Relaxed structures: AlB3N4

In AlB3N4 at 3 GPa, every Al atom was replaced by Sc or In. Each began in the structure of AlB3N4, and the atoms and the lattice relaxed at 3 GPa within its symmetry.

AlB3N4 (Imm2), at 3 GPa, relaxed in rev-vdW-DF2 (Quantum ESPRESSO):
{"group": "Imm2", "cell": {"a": 2.641, "b": 11.908, "c": 4.715}, "sites": [["Al", "2a", 0, 0, 0.9792], ["B", "2b", 0, 0.5, 0.9838], ["B", "4d", 0, 0.2492, 0.6811], ["N", "2a", 0, 0, 0.6188], ["N", "2b", 0, 0.5, 0.6939], ["N", "4d", 0, 0.2524, 0.3476]]}

ScB3N4 (Imm2), at 3 GPa, relaxed in rev-vdW-DF2 (Quantum ESPRESSO):
{"group": "Imm2", "cell": {"a": 2.636, "b": 9.662, "c": 5.289}, "sites": [["B", "2b", 0, 0.5, 0.0352], ["B", "4d", 0, 0.2414, 0.2925], ["N", "2a", 0, 0, 0.4155], ["N", "2b", 0, 0.5, 0.2946], ["N", "4d", 0, 0.2705, 0.6453], ["Sc", "2a", 0, 0, 0.0456]]}
